Relaxed structures: MoNi4

Films of MoNi4 with (110) faces were cut to different thicknesses. Each has the bulk's composition, and bare surfaces. The in-plane lattice was held at the bulk's, and all atoms relaxed.

The (110) surface of MoNi4 (I4/m), 4.1 Å film, relaxed in PBE (GPAW):
5
Lattice="4.4245 -0.0031 0 -1.43 3.2603 0 0 0 16.2463" pbc="T T F"
Ni 0.709 0.311 6.583
Ni 1.504 2.603 7.358
Mo -0.715 1.63 8.123
Ni 1.491 0.654 8.889
Ni 2.285 2.946 9.664

The (110) surface of MoNi4 (I4/m), 8.1 Å film, relaxed in PBE (GPAW):
10
Lattice="4.4245 -0.0031 0 -1.43 3.2603 0 0 0 20.3001" pbc="T T F"
Ni 0.779 0.342 6.631
Ni 1.549 2.623 7.391
Mo 3.7 1.623 8.084
Ni 1.51 0.662 8.972
Ni 2.253 2.932 9.794
Ni 0.026 1.955 10.506
Ni 2.2 0.965 11.328
Mo 0.009 0.004 12.216
Ni 0.73 2.264 12.91
Ni 2.93 1.285 13.669

The (110) surface of MoNi4 (I4/m), 12.2 Å film, relaxed in PBE (GPAW):
15
Lattice="4.4245 -0.0031 0 -1.43 3.2603 0 0 0 24.3538" pbc="T T F"
Ni 0.777 0.341 6.622
Ni 1.543 2.621 7.385
Mo 3.705 1.625 8.099
Ni 1.498 0.657 8.963
Ni 2.251 2.931 9.774
Ni 0.028 1.956 10.546
Ni 2.226 0.976 11.367
Mo 0 0 12.177
Ni 0.768 2.281 12.987
Ni 2.966 1.301 13.808
Ni 0.743 0.326 14.58
Ni 1.496 2.6 15.391
Mo -0.71 1.632 16.255
Ni 1.451 0.637 16.969
Ni 2.218 2.916 17.732
